Relaxed structures: CrRuIrGa

A uniaxial stress strained CrRuIrGa along [1-100]. Positive strain is tensile. Indices refer to the conventional cell of the ordered crystal (R3m). On the cubic axes of the simpler crystal in which Cr and Ga aren't told apart, [1-100] is of the type <211>. The atoms and the rest of the lattice relaxed, so that the only stress is the imposed one.

CrRuIrGa (R3m), spin-polarized, relaxed in PBEsol:
{"group": "R3m", "cell": {"a": 4.22, "c": 10.309}, "sites": [["Cr", "3a", 0, 0, 0.9998], ["Ga", "3a", 0, 0, 0.5], ["Ir", "3a", 0, 0, 0.7501], ["Ru", "3a", 0, 0, 0.2501]]}

CrRuIrGa (R3m), -2% uniaxial strain along [1-100], spin-polarized, relaxed in r2SCAN:
{"group": "Cm", "cell": {"a": 7.198, "b": 4.266, "c": 4.231, "beta": 124.83}, "sites": [["Cr", "2a", 0, 0, 0.999], ["Ga", "2a", 0.4999, 0, 0.5], ["Ir", "2a", 0.2501, 0.5, 0.2503], ["Ru", "2a", 0.25, 0, 0.7507]]}

CrRuIrGa (R3m), -2% uniaxial strain along [1-100], spin-polarized, relaxed in PBEsol:
{"group": "Cm", "cell": {"a": 7.163, "b": 4.249, "c": 4.21, "beta": 124.92}, "sites": [["Cr", "2a", 0, 0, 0.9986], ["Ga", "2a", 0.4999, 0, 0.5001], ["Ir", "2a", 0.2501, 0.5, 0.2503], ["Ru", "2a", 0.2501, 0, 0.751]]}

CrRuIrGa (R3m), -1% uniaxial strain along [1-100], spin-polarized, relaxed in r2SCAN:
{"group": "Cm", "cell": {"a": 7.271, "b": 4.253, "c": 4.233, "beta": 125.06}, "sites": [["Cr", "2a", 0.5, 0.5, 0.9993], ["Ga", "2a", 0.4999, 0, 0.4999], ["Ir", "2a", 0.2501, 0.5, 0.2503], ["Ru", "2a", 0.25, 0, 0.7505]]}

CrRuIrGa (R3m), -1% uniaxial strain along [1-100], spin-polarized, relaxed in PBEsol:
{"group": "Cm", "cell": {"a": 7.236, "b": 4.234, "c": 4.211, "beta": 125.13}, "sites": [["Cr", "2a", 0.4999, 0.5, 0.9991], ["Ga", "2a", 0.4999, 0, 0.5], ["Ir", "2a", 0.2501, 0.5, 0.2503], ["Ru", "2a", 0.2501, 0, 0.7507]]}

CrRuIrGa (R3m), +1% uniaxial strain along [1-100], spin-polarized, relaxed in r2SCAN:
{"group": "Cm", "cell": {"a": 7.336, "b": 4.228, "c": 4.241, "beta": 124.63}, "sites": [["Cr", "2a", 0.4998, 0.5, 0.9996], ["Ga", "2a", 0.5, 0, 0.5002], ["Ir", "2a", 0.2501, 0.5, 0.25], ["Ru", "2a", 0.2501, 0, 0.7502]]}

CrRuIrGa (R3m), +1% uniaxial strain along [1-100], spin-polarized, relaxed in PBEsol:
{"group": "Cm", "cell": {"a": 7.294, "b": 4.206, "c": 4.215, "beta": 124.56}, "sites": [["Cr", "2a", 0.4997, 0.5, 0.9995], ["Ga", "2a", 0.5, 0, 0.5002], ["Ir", "2a", 0.2501, 0.5, 0.25], ["Ru", "2a", 0.2502, 0, 0.7503]]}

CrRuIrGa (R3m), +2% uniaxial strain along [1-100], spin-polarized, relaxed in r2SCAN:
{"group": "Cm", "cell": {"a": 7.337, "b": 4.215, "c": 4.246, "beta": 124.08}, "sites": [["Cr", "2a", 0.4997, 0.5, 0.9991], ["Ga", "2a", 0.5, 0, 0.5003], ["Ir", "2a", 0.2501, 0.5, 0.2501], ["Ru", "2a", 0.2502, 0, 0.7505]]}

CrRuIrGa (R3m), +2% uniaxial strain along [1-100], spin-polarized, relaxed in PBEsol:
{"group": "Cm", "cell": {"a": 7.297, "b": 4.192, "c": 4.218, "beta": 123.99}, "sites": [["Cr", "2a", 0.4996, 0.5, 0.9989], ["Ga", "2a", 0, 0.5, 0.5004], ["Ir", "2a", 0.2501, 0.5, 0.2501], ["Ru", "2a", 0.2503, 0, 0.7507]]}

CrRuIrGa (R3m), +2% uniaxial strain along [1-100], other dimensions held, spin-polarized, relaxed in r2SCAN:
{"group": "Cm", "cell": {"a": 7.352, "b": 4.24, "c": 4.265, "beta": 124.3}, "sites": [["Cr", "2a", 0.4997, 0.5, 0.9993], ["Ga", "2a", 0.5, 0, 0.5002], ["Ir", "2a", 0.2501, 0.5, 0.25], ["Ru", "2a", 0.2502, 0, 0.7504]]}
